Monoclinic Mn5Co2 from first principles

The starting structure is a calculated one from the Alexandria database (agm005532051).

Structure relaxed by PBEsol in a DFT program. Also run on that structure: the hybrid HSE06. Relaxed separately: the machine-learned potential MACE-MPA-0.

Computing times, on virtual CPUs of a shared Intel Xeon server
Method | k-points | One run
PBEsol | 8×8×5 | 1.7 min on 2 CPUs
r2SCAN | 8×8×5 | 1.7 min on 2 CPUs
HSE06 | 8×8×5 | 4 min on 12 CPUs
MACE-MPA-0 | n/a | under 1 s on 1 CPU
One run is the wall time to compute the 14-atom cell from scratch, at fixed geometry with those k-points, plus any analysis of its bands, orbitals and charges, which differs between methods.

The properties listed below are for a state with no moment on Co or Mn. The formation energy's elemental references include antiferromagnetic fcc Mn. HSE06 tends to make a metal's bands too wide and its moments too large, so a GGA is often nearer to measurement. The density of states is a broadened average over interpolated bands, and can be 20% or more from the value at the Fermi level itself.

The crystal is monoclinic (C2/c). Its primitive cell in extended XYZ format, in Å:
14
Lattice="5.3501 -2.1303 0.0025 5.3501 2.1303 0.0025 -0.4741 0 6.2225" pbc="T T T"
Mn 4.995 -1.44 4.669
Mn 5.232 1.44 1.558
Mn 6.638 -1.437 2.87
Mn 3.588 1.437 3.358
Mn 3.825 -1.437 0.247
Mn 6.401 1.437 5.981
Mn 7.286 -0.691 5.145
Mn 2.94 0.691 1.083
Mn 2.703 -0.691 4.194
Mn 7.523 0.691 2.034
Co 6.063 -0.696 0.676
Co 4.164 0.696 5.551
Co 4.401 -0.696 2.44
Co 5.826 0.696 3.787

Formation energy (eV/atom): PBEsol gives −0.071, MACE-MPA-0 gives −0.052
Volume per atom (Å³): PBEsol gives 10.13, MACE-MPA-0 gives 10.63
Bulk modulus (GPa): PBEsol gives 311, MACE-MPA-0 gives 191
Density of states within 0.4 eV of E_F (states/eV per atom): PBEsol gives 1.18, HSE06 gives 0.68

It has no band gap in PBEsol, and the states at the Fermi level are mainly Mn d and Co d. It has none in HSE06 either. r2SCAN in a DFT program disagrees on the formation energy, giving 0.395 eV/atom. The force field MEAM disagrees on the volume per atom, giving 11.83 Å³.

At 0 K, PBEsol finds no imaginary vibration at the zone centre.